Relaxed structures: In5P2As2Sb

Films of In5P2As2Sb with (100) faces were cut to different thicknesses. Each has the bulk's composition, and bare surfaces. Indices refer to the conventional cell of the ordered crystal (Imm2). The in-plane lattice was held at the bulk's, and all atoms relaxed.

In5P2As2Sb (Imm2), relaxed in PBE (VASP):
{"group": "Imm2", "cell": {"a": 4.373, "b": 21.917, "c": 6.164}, "sites": [["As", "4d", 0, 0.3943, 0.0003], ["In", "2b", 0, 0.5, 0.7827], ["In", "4d", 0, 0.1094, 0.7505], ["In", "4d", 0, 0.2971, 0.7347], ["P", "4d", 0, 0.2044, 0.9989], ["Sb", "2a", 0, 0, 0.9985]]}

The (100) surface of In5P2As2Sb (Imm2), 4.4 Å film, relaxed in PBE (VASP):
20
Lattice="6.1639 0 0 0 21.9172 0 0 0 15.1864" pbc="T T F"
Sb 2.865 10.959 5.908
As 2.864 2.213 6.264
As 2.864 19.705 6.264
P 2.838 6.51 6.36
P 2.838 15.407 6.36
In 1.756 8.665 7.199
In 1.756 13.252 7.199
In 1.747 4.398 7.291
In 1.747 17.519 7.291
In 1.839 0 7.351
In 4.921 10.959 7.835
In 4.829 6.561 7.895
In 4.829 15.356 7.895
In 4.838 2.293 7.987
In 4.838 19.624 7.987
P 5.92 4.448 8.827
P 5.92 17.469 8.827
As 5.946 8.746 8.923
As 5.946 13.171 8.923
Sb 5.947 0 9.279

The (100) surface of In5P2As2Sb (Imm2), 6.6 Å film, relaxed in PBE (VASP):
30
Lattice="6.1639 0 0 0 21.9172 0 0 0 17.3728" pbc="T T F"
Sb 3.164 10.959 6.047
As 3.136 2.295 6.229
As 3.136 19.622 6.229
P 3.058 6.49 6.385
P 3.058 15.427 6.385
In 1.927 0 6.817
In 1.692 4.407 6.931
In 1.759 8.627 6.88
In 1.759 13.291 6.88
In 1.692 17.51 6.931
Sb 5.942 0 8.686
In 4.321 2.369 8.686
P 5.938 4.431 8.686
In 4.318 6.509 8.686
As 5.941 8.699 8.686
In 4.423 10.959 8.686
As 5.941 13.218 8.686
In 4.318 15.409 8.686
P 5.938 17.487 8.686
In 4.321 19.548 8.686
In 1.692 4.407 10.442
In 1.692 17.51 10.442
In 1.759 8.627 10.492
In 1.759 13.291 10.492
In 1.927 0 10.556
P 3.058 6.49 10.988
P 3.058 15.427 10.988
As 3.136 2.295 11.143
As 3.136 19.622 11.143
Sb 3.164 10.959 11.326

The (100) surface of In5P2As2Sb (Imm2), 8.7 Å film, relaxed in PBE (VASP):
40
Lattice="6.1639 0 0 0 21.9172 0 0 0 19.5592" pbc="T T F"
Sb 3.115 10.959 5.927
As 3.128 2.306 6.224
As 3.128 19.612 6.224
P 3.059 6.468 6.387
P 3.059 15.449 6.387
In 2.002 0 6.936
In 1.836 8.624 6.978
In 1.836 13.293 6.978
In 1.74 4.399 7.092
In 1.74 17.518 7.092
In 4.592 10.959 8.401
In 4.452 2.351 8.564
In 4.424 6.518 8.574
In 4.424 15.399 8.574
In 4.452 19.566 8.564
As 6.016 8.692 8.728
As 6.016 13.225 8.728
Sb 6.043 0 8.782
P 5.994 4.439 8.793
P 5.994 17.478 8.793
As 2.934 2.266 10.832
P 2.912 6.52 10.766
Sb 2.961 10.959 10.777
P 2.912 15.397 10.766
As 2.934 19.651 10.832
In 1.342 4.44 10.985
In 1.37 8.608 10.995
In 1.37 13.31 10.995
In 1.342 17.477 10.985
In 1.51 0 11.158
In 4.822 6.56 12.467
In 4.822 15.358 12.467
In 4.918 2.334 12.582
In 5.084 10.959 12.623
In 4.918 19.583 12.582
P 6.141 4.491 13.173
P 6.141 17.426 13.173
As 0.046 8.653 13.336
As 0.046 13.264 13.336
Sb 0.033 0 13.632
